Relaxed structures from a DFT study of Ag on Ga's site in Ga2O3 (C2/m)

They can include metastable forms and reference structures, such as a clean host or a free molecule. Learned potentials proposed many of the starting structures, and made any amorphous part.

A periodic cell (AgGa31O48, charge +2), relaxed in r2SCAN:
80
Lattice="7.5168 1.5199 -5.6385 -6.1282 7.5993 -0.0024 4.7396 7.5993 5.6432" pbc="T T T"
O 3.423 6.101 -5.302
Ga 5.294 3.031 -4.605
Ga 5.305 6.011 -4.612
O 7.204 3.048 -4.267
O 1.078 7.604 -4.257
Ga 8.212 4.562 -3.982
Ga 2.088 6.088 -3.987
Ga 2.03 9.127 -3.926
O 4.929 1.516 -3.443
O 4.92 4.551 -3.434
O 4.917 7.573 -3.431
O 2.583 3.062 -2.211
O 2.574 6.105 -2.21
O 8.7 7.6 -2.195
O 2.573 9.126 -2.189
O 2.578 12.155 -2.215
Ga 5.419 4.559 -1.667
Ga -0.657 6.084 -1.708
Ga -0.671 9.121 -1.704
Ga 5.441 7.606 -1.614
Ga 5.436 10.643 -1.615
O 0.298 4.562 -1.366
O 6.422 6.08 -1.402
O 6.43 9.126 -1.409
O 0.29 10.642 -1.379
O 6.416 12.173 -1.402
O 0.286 7.606 -1.328
Ga 2.158 1.568 -1.096
Ga 2.211 4.583 -1.051
Ga 8.333 6.077 -1.04
Ga 2.211 7.611 -1.03
Ga 8.336 9.121 -1.039
Ga 2.204 10.649 -1.038
O 4.09 4.577 -0.354
O -2.039 6.063 -0.369
O -2.042 9.154 -0.365
O 4.094 7.613 -0.343
O 10.21 9.125 -0.344
O 4.089 10.639 -0.346
O 4.083 13.68 -0.345
O 2.038 3.036 0.347
O 2.032 6.089 0.348
O 8.15 7.603 0.349
O 8.152 10.649 0.343
O 2.026 12.161 0.341
O -4.119 7.606 0.371
O 2.028 9.127 0.355
Ag -2.203 7.608 0.967
Ga -2.211 10.722 1.036
Ga 3.915 12.164 1.045
Ga 3.909 15.198 1.027
Ga 3.928 6.107 1.053
Ga 3.925 9.134 1.062
O -0.315 4.562 1.371
O 5.831 6.096 1.39
O -0.267 7.604 1.44
O 5.834 9.132 1.385
O -0.316 10.653 1.375
O 5.826 12.172 1.375
Ga 0.7 12.174 1.65
Ga 0.737 6.039 1.677
Ga 6.836 7.615 1.675
Ga 0.731 9.173 1.677
Ga 6.827 10.656 1.656
O 3.536 4.586 2.21
O 3.545 7.613 2.203
O -2.598 9.153 2.208
O 3.546 10.652 2.205
O 3.538 13.689 2.2
O 1.181 9.123 3.441
O 1.186 12.156 3.428
O 1.166 15.21 3.465
Ga 4.007 7.611 3.973
Ga 4.026 10.649 3.97
Ga -2.117 12.172 3.981
O 5.015 9.125 4.278
O -1.117 13.693 4.277
Ga 0.769 13.653 4.541
Ga 0.807 10.636 4.593
O 2.696 10.644 5.283

A periodic cell (AgGa31O48, charge -1, atomic moments summing to 1 μB), relaxed in r2SCAN:
80
Lattice="7.5168 1.5199 -5.6385 -6.1282 7.5993 -0.0024 4.7396 7.5993 5.6432" pbc="T T T"
O 3.401 6.028 -5.314
Ga 5.329 3.011 -4.609
Ga 5.308 6.034 -4.592
O 7.242 3.037 -4.26
O 1.109 7.597 -4.259
Ga 8.247 4.554 -3.963
Ga 2.122 6.083 -3.973
Ga 2.112 9.115 -3.973
O 4.973 1.502 -3.455
O 4.951 4.487 -3.44
O 4.738 7.288 -3.309
O 2.518 3.065 -2.239
O 2.48 6.079 -2.182
O 8.726 7.583 -2.174
O 2.569 9.115 -2.196
O 2.552 12.176 -2.186
Ga 5.438 4.561 -1.674
Ga -0.698 6.071 -1.667
Ga 5.402 7.556 -1.66
Ga -0.698 9.153 -1.681
Ga 5.411 10.651 -1.676
O 0.293 4.551 -1.374
O 6.397 9.104 -1.429
O 0.331 10.654 -1.388
O 6.434 12.151 -1.366
O 6.441 6.067 -1.324
O 0.262 7.615 -1.338
Ga 2.227 1.539 -1.064
Ga 8.322 9.113 -1.058
Ga 2.194 4.56 -1.049
Ga 8.339 6.076 -1.024
Ga 2.186 7.602 -1.034
Ga 2.224 10.647 -1.049
O -2.059 9.364 -0.481
O 4.098 4.614 -0.371
O -2.053 5.874 -0.436
O 10.233 9.105 -0.359
O 4.109 13.674 -0.355
O 4.082 7.612 -0.332
O 4.101 10.644 -0.336
O 2.007 3.086 0.327
O -4.173 7.598 0.281
O 8.158 10.606 0.341
O 2.043 6.085 0.358
O 8.174 7.6 0.353
O 2.051 9.141 0.351
O 2.049 12.16 0.369
Ga 3.934 6.104 1.035
Ga 3.936 9.127 1.046
Ga -2.21 10.674 1.012
Ga 3.946 15.191 1.032
Ag -2.199 7.592 1.084
Ga 3.934 12.163 1.053
O -0.293 4.552 1.412
O 5.842 6.096 1.385
O 5.844 9.114 1.355
O -0.294 10.636 1.369
O 5.835 12.174 1.362
O -0.162 7.598 1.468
Ga 6.82 10.65 1.639
Ga 0.693 12.161 1.65
Ga 0.747 6.047 1.69
Ga 6.854 7.606 1.669
Ga 0.748 9.148 1.68
O 3.575 4.605 2.19
O 3.566 7.614 2.208
O 3.578 10.641 2.211
O 3.578 13.686 2.197
O -2.74 9.367 2.286
O 1.154 12.131 3.414
O 1.209 15.195 3.431
O 1.207 9.125 3.454
Ga 4.054 7.589 3.978
Ga 4.045 10.632 3.989
Ga -2.082 12.144 3.96
O 5.049 9.111 4.246
O -1.082 13.665 4.252
Ga 0.817 10.631 4.599
Ga 0.836 13.657 4.585
O 2.712 10.59 5.293

A periodic cell (AgGa31O48, charge +1, atomic moments summing to 0.9 μB), relaxed in r2SCAN:
80
Lattice="7.5168 1.5199 -5.6385 -6.1282 7.5993 -0.0024 4.7396 7.5993 5.6432" pbc="T T T"
O 3.424 6.068 -5.311
Ga 5.315 3.016 -4.614
Ga 5.306 6.003 -4.587
O 7.228 3.035 -4.268
O 1.099 7.599 -4.263
Ga 8.228 4.554 -3.975
Ga 2.105 6.081 -3.984
Ga 2.069 9.116 -3.937
O 4.952 1.506 -3.456
O 4.935 4.511 -3.433
O 4.836 7.432 -3.362
O 2.546 3.072 -2.23
O 2.539 6.093 -2.201
O 8.721 7.585 -2.195
O 2.59 9.116 -2.19
O 2.607 12.153 -2.212
Ga 5.436 4.547 -1.667
Ga -0.665 6.087 -1.688
Ga -0.673 9.138 -1.706
Ga 5.437 7.563 -1.62
Ga 5.443 10.623 -1.638
O 0.29 4.562 -1.356
O 6.448 6.054 -1.366
O 6.429 9.095 -1.42
O 0.328 10.643 -1.393
O 6.432 12.148 -1.407
O 0.284 7.615 -1.328
Ga 2.202 1.565 -1.095
Ga 2.205 4.575 -1.051
Ga 8.351 6.069 -1.038
Ga 2.211 7.603 -1.031
Ga 8.341 9.107 -1.049
Ga 2.226 10.643 -1.044
O 4.098 4.592 -0.365
O -2.032 6.032 -0.355
O 10.227 9.112 -0.357
O -2.044 9.27 -0.447
O 4.096 7.598 -0.333
O 4.108 10.629 -0.348
O 4.104 13.674 -0.349
O 2.033 3.053 0.344
O 8.169 7.594 0.35
O 8.161 10.628 0.333
O 2.053 12.151 0.35
O 2.036 6.083 0.356
O -4.104 7.6 0.358
O 2.045 9.122 0.355
Ag -2.192 7.59 0.984
Ga -2.194 10.695 0.998
Ga 3.933 12.159 1.05
Ga 3.93 15.192 1.027
Ga 3.937 6.094 1.05
Ga 3.938 9.119 1.058
O -0.308 4.551 1.395
O 5.845 6.086 1.393
O -0.252 7.592 1.445
O 5.849 9.114 1.371
O -0.293 10.646 1.362
O 5.838 12.17 1.356
Ga 6.829 10.648 1.64
Ga 0.737 6.036 1.68
Ga 6.855 7.602 1.675
Ga 0.734 9.154 1.669
Ga 0.715 12.164 1.65
O 3.567 4.566 2.197
O 3.565 7.602 2.209
O -2.581 9.165 2.202
O 3.578 10.639 2.207
O 3.563 13.684 2.204
O 1.193 9.111 3.435
O 1.202 12.144 3.425
O 1.186 15.195 3.459
Ga 4.04 7.593 3.976
Ga 4.049 10.634 3.979
Ga -2.094 12.147 3.971
O 5.043 9.109 4.275
O -1.094 13.669 4.271
Ga 0.821 10.624 4.588
Ga 0.797 13.643 4.556
O 2.711 10.623 5.286

A periodic cell (AgGa31O48, charge +2), relaxed in HSE06:
80
Lattice="7.5168 1.5199 -5.6385 -6.1282 7.5993 -0.0024 4.7396 7.5993 5.6432" pbc="T T T"
O 3.433 6.106 -5.295
Ga 5.298 3.026 -4.604
Ga 5.316 6.005 -4.617
O 7.213 3.041 -4.272
O 1.088 7.604 -4.263
Ga 8.212 4.555 -3.983
Ga 2.09 6.089 -3.988
Ga 2.027 9.123 -3.917
O 4.956 1.514 -3.439
O 4.947 4.553 -3.438
O 4.961 7.602 -3.447
O 2.562 3.059 -2.209
O 2.548 6.104 -2.208
O 8.672 7.601 -2.2
O 2.551 9.129 -2.181
O 2.552 12.156 -2.214
Ga 5.419 4.562 -1.668
Ga -0.647 6.092 -1.707
Ga -0.659 9.12 -1.699
Ga 5.445 7.613 -1.61
Ga 5.44 10.639 -1.61
O 0.287 4.565 -1.366
O 6.408 6.083 -1.402
O 6.425 9.127 -1.398
O 0.278 10.645 -1.371
O 6.407 12.169 -1.404
O 0.288 7.608 -1.331
Ga 2.145 1.572 -1.1
Ga 2.202 4.586 -1.055
Ga 8.325 6.077 -1.045
Ga 2.211 7.611 -1.027
Ga 8.333 9.119 -1.042
Ga 2.198 10.655 -1.034
O 4.086 4.569 -0.36
O -2.035 6.101 -0.36
O 4.092 7.61 -0.35
O -2.04 9.114 -0.354
O 10.208 9.125 -0.352
O 4.087 10.642 -0.354
O 4.078 13.683 -0.353
O 8.157 10.652 0.349
O 2.028 12.164 0.348
O 2.044 3.029 0.354
O 2.031 6.089 0.36
O -4.092 7.605 0.399
O 8.151 7.604 0.357
O 2.028 9.126 0.367
Ag -2.204 7.605 0.973
Ga -2.206 10.729 1.031
Ga 3.922 12.169 1.047
Ga 3.911 15.197 1.027
Ga 3.928 6.11 1.059
Ga 3.926 9.136 1.063
O -0.306 4.555 1.365
O 5.834 6.095 1.386
O -0.285 7.603 1.417
O 5.84 9.132 1.384
O -0.312 10.654 1.372
O 5.837 12.174 1.371
Ga 0.695 12.174 1.646
Ga 0.722 6.04 1.672
Ga 6.83 7.613 1.673
Ga 0.718 9.169 1.672
Ga 6.826 10.655 1.654
O 3.557 4.583 2.211
O 3.567 7.616 2.206
O -2.56 9.124 2.194
O 3.569 10.655 2.201
O 3.562 13.69 2.203
O 1.157 9.121 3.437
O 1.166 12.157 3.426
O 1.131 15.21 3.469
Ga 4.011 7.61 3.976
Ga 4.026 10.652 3.968
Ga -2.115 12.168 3.984
O 5.005 9.127 4.28
O -1.125 13.691 4.279
Ga 0.758 13.646 4.536
Ga 0.802 10.634 4.588
O 2.694 10.652 5.275

A periodic cell (AgGa31O48, net moment 2 μB), relaxed in HSE06:
80
Lattice="7.5168 1.5199 -5.6385 -6.1282 7.5993 -0.0024 4.7396 7.5993 5.6432" pbc="T T T"
O 3.415 6.06 -5.289
Ga 5.317 3.025 -4.6
Ga 5.325 6.038 -4.604
O 7.225 3.042 -4.259
O 1.093 7.59 -4.254
Ga 8.225 4.555 -3.972
Ga 2.095 6.077 -3.978
Ga 2.067 9.115 -3.97
O 4.975 1.508 -3.444
O 4.964 4.533 -3.437
O 4.877 7.467 -3.383
O 2.535 3.049 -2.217
O 2.521 6.081 -2.197
O 8.711 7.582 -2.175
O 2.544 9.111 -2.203
O 2.55 12.159 -2.198
Ga 5.441 4.557 -1.669
Ga -0.689 6.069 -1.679
Ga -0.688 9.131 -1.678
Ga 5.436 7.583 -1.643
Ga 5.436 10.647 -1.648
O 0.29 4.553 -1.376
O 6.431 6.072 -1.357
O 6.417 9.116 -1.41
O 0.306 10.641 -1.381
O 6.424 12.161 -1.37
O 0.264 7.6 -1.339
Ga 2.181 1.536 -1.067
Ga 8.334 9.117 -1.051
Ga 2.199 4.56 -1.047
Ga 8.337 6.071 -1.031
Ga 2.193 7.598 -1.037
Ga 2.214 10.639 -1.048
O 4.102 4.576 -0.369
O -2.056 5.964 -0.411
O 4.094 7.604 -0.354
O 10.226 9.112 -0.353
O -2.056 9.232 -0.413
O 4.101 10.637 -0.352
O 4.1 13.667 -0.357
O 2.023 3.058 0.349
O -4.184 7.596 0.296
O 2.051 6.073 0.355
O 8.167 7.6 0.362
O 2.053 9.131 0.353
O 8.161 10.627 0.358
O 2.041 12.156 0.363
Ga 3.938 6.097 1.037
Ag -2.197 7.596 1.02
Ga 3.936 9.123 1.046
Ga -2.199 10.677 1.026
Ga 3.931 12.157 1.047
Ga 3.931 15.189 1.036
O -0.281 4.563 1.395
O 5.845 6.087 1.378
O 5.845 9.116 1.365
O -0.286 10.631 1.373
O 5.837 12.16 1.374
O -0.175 7.598 1.454
Ga 0.752 6.055 1.687
Ga 6.84 7.602 1.668
Ga 0.751 9.142 1.682
Ga 6.824 10.642 1.656
Ga 0.694 12.159 1.652
O 3.58 4.584 2.193
O 3.574 7.607 2.201
O 3.578 10.64 2.203
O 3.577 13.677 2.199
O -2.641 9.246 2.25
O 1.149 12.145 3.424
O 1.173 15.199 3.439
O 1.19 9.133 3.459
Ga 4.036 7.596 3.974
Ga 4.032 10.64 3.978
Ga -2.094 12.151 3.966
O 5.019 9.12 4.249
O -1.111 13.672 4.252
Ga 0.81 10.641 4.604
Ga 0.794 13.659 4.572
O 2.707 10.624 5.29

A periodic cell (AgGa31O48, charge -1, net moment 1 μB), relaxed in HSE06:
80
Lattice="7.5168 1.5199 -5.6385 -6.1282 7.5993 -0.0024 4.7396 7.5993 5.6432" pbc="T T T"
O 3.405 6.028 -5.303
Ga 5.335 3.011 -4.612
Ga 5.316 6.036 -4.587
O 7.25 3.035 -4.26
O 1.117 7.596 -4.26
Ga 8.24 4.553 -3.962
Ga 2.117 6.081 -3.972
Ga 2.109 9.114 -3.975
O 4.995 1.501 -3.459
O 4.971 4.484 -3.442
O 4.764 7.293 -3.31
O 2.497 3.068 -2.239
O 2.461 6.078 -2.18
O 8.707 7.584 -2.17
O 2.548 9.112 -2.195
O 2.538 12.172 -2.183
Ga 5.442 4.563 -1.676
Ga -0.702 6.071 -1.667
Ga 5.408 7.555 -1.658
Ga -0.695 9.154 -1.682
Ga 5.418 10.654 -1.676
O 0.283 4.554 -1.372
O 6.39 9.105 -1.43
O 0.325 10.654 -1.386
O 6.43 12.154 -1.363
O 6.439 6.066 -1.322
O 0.249 7.613 -1.337
Ga 2.218 1.542 -1.067
Ga 8.318 9.116 -1.056
Ga 2.188 4.559 -1.045
Ga 8.337 6.076 -1.022
Ga 2.178 7.6 -1.03
Ga 2.219 10.644 -1.045
O -2.065 9.365 -0.492
O 4.099 4.614 -0.379
O -2.059 5.887 -0.435
O 10.236 9.104 -0.364
O 4.112 13.671 -0.364
O 4.082 7.611 -0.341
O 4.102 10.639 -0.347
O 2.006 3.086 0.338
O -4.157 7.6 0.291
O 8.158 10.607 0.349
O 2.04 6.084 0.366
O 8.175 7.603 0.364
O 2.05 9.139 0.359
O 2.05 12.161 0.376
Ga 3.935 6.106 1.032
Ga 3.937 9.123 1.044
Ga -2.204 10.672 1.01
Ga 3.954 15.188 1.031
Ag -2.194 7.591 1.082
Ga 3.939 12.158 1.05
O -0.281 4.555 1.412
O 5.847 6.095 1.382
O 5.848 9.113 1.354
O -0.284 10.633 1.366
O 5.84 12.171 1.363
O -0.175 7.598 1.465
Ga 6.817 10.647 1.637
Ga 0.688 12.161 1.649
Ga 0.741 6.055 1.692
Ga 6.847 7.605 1.669
Ga 0.741 9.139 1.679
O 3.594 4.606 2.186
O 3.581 7.614 2.211
O 3.592 10.638 2.21
O 3.596 13.681 2.194
O -2.703 9.348 2.274
O 1.138 12.135 3.414
O 1.193 15.197 3.432
O 1.185 9.129 3.456
Ga 4.06 7.593 3.979
Ga 4.044 10.635 3.989
Ga -2.075 12.146 3.955
O 5.04 9.118 4.248
O -1.089 13.668 4.252
Ga 0.813 10.636 4.603
Ga 0.828 13.658 4.585
O 2.711 10.594 5.29

A periodic cell (AgGa31O48, charge -2), relaxed in HSE06:
80
Lattice="7.5168 1.5199 -5.6385 -6.1282 7.5993 -0.0024 4.7396 7.5993 5.6432" pbc="T T T"
O 3.403 6.012 -5.313
Ga 5.356 3.01 -4.616
Ga 5.337 6.058 -4.616
O 7.266 3.047 -4.263
O 1.128 7.585 -4.273
Ga 8.266 4.559 -3.961
Ga 2.133 6.076 -3.975
Ga 2.124 9.114 -4.013
O 5.015 1.503 -3.457
O 4.999 4.475 -3.459
O 4.695 7.18 -3.269
O 2.508 3.048 -2.244
O 2.445 6.064 -2.183
O 8.716 7.589 -2.168
O 2.548 9.11 -2.22
O 2.48 12.188 -2.169
Ga 5.46 4.567 -1.694
Ga -0.711 6.074 -1.655
Ga 5.406 7.562 -1.672
Ga -0.712 9.146 -1.661
Ga 5.412 10.672 -1.687
O 6.394 9.117 -1.462
O 0.285 4.556 -1.381
O 0.263 7.612 -1.383
O 0.32 10.645 -1.375
O 6.442 12.158 -1.359
O 6.441 6.08 -1.318
Ga 2.195 4.543 -1.054
Ga 8.334 9.126 -1.064
Ga 2.222 10.641 -1.06
Ga 2.229 1.503 -1.047
Ga 8.334 6.088 -1.015
Ga 2.177 7.597 -1.047
O -2.064 5.851 -0.457
O -2.071 9.345 -0.469
O 4.118 4.605 -0.398
O 10.258 9.107 -0.367
O 4.116 13.668 -0.376
O 4.089 7.62 -0.349
O 4.107 10.652 -0.348
O -4.288 7.594 0.168
O 2.002 3.099 0.315
O 2.078 6.07 0.34
O 2.081 9.165 0.332
O 8.168 10.595 0.343
O 8.189 7.611 0.354
O 2.052 12.17 0.381
Ga 3.947 6.109 1.012
Ga 3.946 9.13 1.032
Ga -2.201 10.656 0.999
Ga 3.945 12.165 1.042
Ga 3.971 15.191 1.039
O 5.858 9.113 1.323
O -0.261 4.565 1.413
O 5.857 6.1 1.358
Ag -2.236 7.594 1.372
O -0.032 7.6 1.364
O -0.28 10.627 1.376
O 5.85 12.163 1.358
Ga 6.83 10.642 1.637
Ga 0.686 12.16 1.647
Ga 0.783 6.06 1.68
Ga 6.855 7.606 1.652
Ga 0.774 9.143 1.669
O 3.602 4.63 2.162
O 3.594 7.622 2.197
O 3.597 10.646 2.196
O 3.613 13.682 2.188
O -2.833 9.528 2.356
O 1.136 12.143 3.406
O 1.226 15.197 3.393
O 1.198 9.141 3.457
Ga -2.077 12.137 3.928
Ga 4.085 7.59 3.971
Ga 4.046 10.643 3.976
O 5.041 9.131 4.201
O -1.088 13.65 4.205
Ga 0.82 10.651 4.598
Ga 0.844 13.686 4.602
O 2.721 10.588 5.281

A periodic cell (AgGa31O48, charge +2), relaxed in DD-RSH-CAM:
80
Lattice="7.5168 1.5199 -5.6385 -6.1282 7.5993 -0.0024 4.7396 7.5993 5.6432" pbc="T T T"
O 3.44 6.107 -5.285
Ga 5.306 3.026 -4.61
Ga 5.323 6.004 -4.629
O 7.222 3.04 -4.281
O 1.098 7.606 -4.276
Ga 8.206 4.554 -3.981
Ga 2.085 6.09 -3.987
Ga 2.022 9.124 -3.912
O 5.007 7.614 -3.457
O 4.999 1.514 -3.444
O 4.986 4.554 -3.445
O 2.523 3.06 -2.205
O 2.507 6.104 -2.201
O 8.632 7.601 -2.197
O 2.509 9.129 -2.171
O 2.51 12.157 -2.207
Ga 5.424 4.563 -1.67
Ga -0.638 6.094 -1.706
Ga -0.652 9.119 -1.697
Ga 5.451 7.616 -1.606
Ga 5.446 10.635 -1.607
O 0.28 4.566 -1.357
O 6.399 6.085 -1.393
O 6.42 9.126 -1.382
O 0.269 10.646 -1.36
O 6.399 12.167 -1.396
O 0.284 7.609 -1.326
Ga 2.138 1.573 -1.094
Ga 2.195 4.587 -1.05
Ga 8.318 6.078 -1.039
Ga 2.204 7.611 -1.018
Ga 8.329 9.118 -1.036
Ga 2.19 10.657 -1.025
O 4.079 4.566 -0.372
O -2.039 6.113 -0.365
O 4.085 7.61 -0.36
O -2.044 9.101 -0.36
O 10.203 9.126 -0.364
O 4.081 10.642 -0.365
O 4.072 13.684 -0.365
O 2.05 3.027 0.365
O 2.036 6.09 0.374
O -4.077 7.605 0.419
O 8.158 7.605 0.37
O 2.032 9.125 0.382
O 8.165 10.652 0.361
O 2.033 12.164 0.36
Ag -2.199 7.603 0.968
Ga -2.2 10.729 1.02
Ga 3.929 12.17 1.04
Ga 3.919 15.197 1.021
Ga 3.933 6.11 1.055
Ga 3.931 9.136 1.06
O -0.301 4.552 1.355
O 5.84 6.095 1.375
O -0.287 7.603 1.398
O 5.846 9.132 1.374
O -0.309 10.656 1.362
O 5.845 12.174 1.359
Ga 0.687 12.174 1.646
Ga 0.71 6.04 1.672
Ga 6.823 7.613 1.673
Ga 0.706 9.168 1.671
Ga 6.82 10.655 1.653
O 3.594 4.58 2.204
O 3.606 7.616 2.202
O -2.514 9.111 2.183
O 3.608 10.656 2.197
O 3.604 13.691 2.197
O 1.117 9.12 3.439
O 1.127 12.157 3.431
O 1.091 15.209 3.475
Ga 4.02 7.61 3.977
Ga 4.032 10.653 3.967
Ga -2.111 12.166 3.982
O 5.001 9.129 4.288
O -1.13 13.688 4.286
Ga 0.75 13.644 4.542
Ga 0.795 10.631 4.591
O 2.689 10.654 5.262

A periodic cell (AgGa31O48, charge +1, net moment 1 μB), relaxed in DD-RSH-CAM:
80
Lattice="7.5168 1.5199 -5.6385 -6.1282 7.5993 -0.0024 4.7396 7.5993 5.6432" pbc="T T T"
O 3.439 6.056 -5.283
Ga 5.334 5.944 -4.656
Ga 5.33 2.997 -4.622
O 7.248 3.035 -4.284
O 1.115 7.604 -4.283
Ga 8.225 4.554 -3.979
Ga 2.084 6.082 -3.991
Ga 2.071 9.118 -3.942
O 5.027 1.503 -3.47
O 5.008 4.504 -3.448
O 4.795 7.301 -3.239
O 2.445 3.108 -2.257
O 2.483 6.111 -2.202
O 8.654 7.582 -2.19
O 2.522 9.112 -2.18
O 2.557 12.154 -2.21
Ga 5.45 4.544 -1.67
Ga -0.677 6.1 -1.669
Ga -0.669 9.164 -1.705
Ga 5.435 10.619 -1.667
Ga 5.481 7.551 -1.48
O 6.415 9.094 -1.417
O 0.335 10.654 -1.389
O 6.409 12.14 -1.401
O 0.268 4.581 -1.341
O 6.454 6.039 -1.333
O 0.252 7.628 -1.318
Ga 2.226 1.599 -1.115
Ga 2.191 4.59 -1.054
Ga 8.346 9.107 -1.05
Ga 8.361 6.06 -1.035
Ga 2.181 7.612 -1.015
Ga 2.223 10.646 -1.039
O -2.065 9.373 -0.536
O 4.089 4.621 -0.395
O 10.226 9.117 -0.382
O 4.1 10.621 -0.378
O 4.1 13.679 -0.373
O -2.039 6.039 -0.313
O 4.075 7.595 -0.316
O 8.174 10.632 0.342
O 2.032 3.077 0.355
O 2.036 6.091 0.377
O -4.061 7.578 0.406
O 8.182 7.6 0.372
O 2.048 9.112 0.386
O 2.072 12.152 0.375
Ga -2.177 10.69 0.942
Ag -2.182 7.586 0.991
Ga 3.941 12.16 1.045
Ga 3.943 15.186 1.025
Ga 3.938 6.092 1.064
Ga 3.936 9.116 1.067
O 5.862 9.105 1.349
O -0.277 10.649 1.342
O 5.842 12.176 1.327
O -0.309 4.552 1.397
O 5.862 6.091 1.38
O -0.272 7.575 1.435
Ga 6.808 10.651 1.608
Ga 0.707 12.165 1.648
Ga 0.723 6.038 1.677
Ga 6.855 7.6 1.685
Ga 0.698 9.138 1.658
O 3.631 4.558 2.179
O 3.627 7.602 2.222
O -2.5 9.136 2.16
O 3.647 10.64 2.201
O 3.623 13.683 2.207
O 1.119 9.109 3.43
O 1.136 12.151 3.436
O 1.14 15.196 3.473
Ga 4.07 7.601 3.989
Ga 4.082 10.638 3.973
Ga -2.083 12.146 3.959
O 5.055 9.117 4.282
O -1.101 13.666 4.279
Ga 0.799 10.617 4.578
Ga 0.783 13.649 4.58
O 2.71 10.616 5.248

A periodic cell (AgGa31O48, net moment 2 μB), relaxed in DD-RSH-CAM:
80
Lattice="7.5168 1.5199 -5.6385 -6.1282 7.5993 -0.0024 4.7396 7.5993 5.6432" pbc="T T T"
O 3.422 6.06 -5.277
Ga 5.325 3.026 -4.608
Ga 5.333 6.038 -4.615
O 7.232 3.042 -4.267
O 1.1 7.589 -4.264
Ga 8.219 4.555 -3.975
Ga 2.089 6.076 -3.98
Ga 2.06 9.114 -3.974
O 5.017 1.509 -3.448
O 5.007 4.535 -3.442
O 4.929 7.472 -3.389
O 2.495 3.049 -2.212
O 2.482 6.082 -2.193
O 8.668 7.582 -2.172
O 2.502 9.111 -2.2
O 2.512 12.157 -2.195
Ga 5.446 4.558 -1.667
Ga -0.686 6.068 -1.676
Ga -0.685 9.132 -1.675
Ga 5.441 7.583 -1.635
Ga 5.44 10.647 -1.64
O 0.282 4.553 -1.368
O 6.424 6.072 -1.35
O 6.41 9.116 -1.4
O 0.298 10.641 -1.373
O 6.417 12.161 -1.361
O 0.255 7.6 -1.334
Ga 2.173 1.536 -1.06
Ga 2.191 4.56 -1.041
Ga 8.33 6.069 -1.025
Ga 2.184 7.598 -1.029
Ga 8.327 9.116 -1.044
Ga 2.204 10.638 -1.04
O 4.094 4.577 -0.38
O -2.063 5.969 -0.419
O 4.086 7.603 -0.363
O 10.219 9.112 -0.363
O -2.063 9.228 -0.421
O 4.092 10.637 -0.361
O 4.093 13.668 -0.368
O -4.172 7.596 0.31
O 2.031 3.058 0.36
O 2.058 6.073 0.366
O 8.175 7.599 0.372
O 2.06 9.132 0.365
O 8.168 10.627 0.369
O 2.048 12.156 0.374
Ga 3.945 6.095 1.031
Ag -2.194 7.596 1.01
Ga 3.942 9.121 1.04
Ga -2.19 10.678 1.015
Ga 3.938 12.157 1.04
Ga 3.939 15.19 1.03
O -0.273 4.563 1.386
O 5.851 6.087 1.369
O -0.176 7.598 1.443
O 5.851 9.117 1.357
O -0.278 10.63 1.366
O 5.844 12.158 1.366
Ga 0.746 6.058 1.683
Ga 6.834 7.602 1.664
Ga 0.744 9.139 1.679
Ga 6.82 10.641 1.654
Ga 0.689 12.159 1.65
O 3.623 4.581 2.189
O 3.615 7.606 2.199
O -2.589 9.241 2.245
O 3.618 10.64 2.199
O 3.619 13.677 2.195
O 1.107 12.146 3.427
O 1.132 15.2 3.441
O 1.146 9.133 3.463
Ga 4.042 7.597 3.978
Ga 4.038 10.64 3.98
Ga -2.087 12.152 3.969
O 5.012 9.121 4.258
O -1.117 13.673 4.261
Ga 0.803 10.642 4.611
Ga 0.786 13.66 4.579
O 2.699 10.624 5.279

A periodic cell (AgGa31O48, charge -1, net moment 1 μB), relaxed in DD-RSH-CAM:
80
Lattice="7.5168 1.5199 -5.6385 -6.1282 7.5993 -0.0024 4.7396 7.5993 5.6432" pbc="T T T"
O 3.408 6.023 -5.29
Ga 5.34 3.011 -4.618
Ga 5.317 6.033 -4.589
O 7.256 3.037 -4.273
O 1.121 7.593 -4.276
Ga 8.232 4.556 -3.967
Ga 2.104 6.078 -3.974
Ga 2.095 9.114 -3.981
O 5.037 1.502 -3.463
O 5.014 4.48 -3.444
O 4.82 7.285 -3.303
O 2.455 3.07 -2.236
O 2.431 6.079 -2.18
O 8.666 7.585 -2.168
O 2.504 9.11 -2.195
O 2.511 12.166 -2.186
Ga 5.448 4.561 -1.672
Ga -0.701 6.07 -1.664
Ga -0.691 9.155 -1.682
Ga 5.426 10.655 -1.666
Ga 5.418 7.55 -1.642
O 0.274 4.556 -1.361
O 6.386 9.104 -1.414
O 0.32 10.653 -1.375
O 6.439 6.059 -1.308
O 0.24 7.612 -1.329
O 6.421 12.158 -1.346
Ga 2.213 1.544 -1.063
Ga 2.18 4.56 -1.039
Ga 8.334 6.073 -1.021
Ga 2.173 7.599 -1.029
Ga 8.313 9.116 -1.046
Ga 2.211 10.641 -1.042
O -2.074 9.376 -0.512
O 4.09 4.617 -0.39
O -2.069 5.891 -0.442
O 10.231 9.106 -0.374
O 4.092 10.639 -0.356
O 4.103 13.674 -0.375
O 4.075 7.607 -0.343
O 2.014 3.091 0.349
O -4.159 7.602 0.299
O 2.047 6.087 0.376
O 8.184 7.601 0.373
O 2.058 9.136 0.369
O 8.164 10.606 0.36
O 2.06 12.162 0.384
Ga 3.94 6.103 1.028
Ga 3.941 9.122 1.039
Ga -2.197 10.673 1.001
Ga 3.942 12.158 1.044
Ga 3.957 15.189 1.027
Ag -2.192 7.591 1.064
O 5.852 9.112 1.345
O -0.276 4.554 1.397
O 5.854 6.095 1.371
O -0.273 10.639 1.352
O 5.843 12.167 1.354
O -0.168 7.598 1.456
Ga 6.811 10.645 1.636
Ga 0.687 12.163 1.647
Ga 0.733 6.055 1.689
Ga 6.841 7.604 1.662
Ga 0.733 9.142 1.677
O 3.636 4.605 2.183
O 3.62 7.613 2.208
O 3.629 10.638 2.206
O 3.635 13.68 2.191
O -2.631 9.339 2.267
O 1.098 12.14 3.42
O 1.151 15.199 3.43
O 1.141 9.129 3.46
Ga 4.066 7.595 3.981
Ga 4.049 10.636 3.989
Ga -2.069 12.15 3.958
O 5.033 9.119 4.26
O -1.095 13.67 4.262
Ga 0.805 10.639 4.609
Ga 0.821 13.662 4.592
O 2.703 10.594 5.278
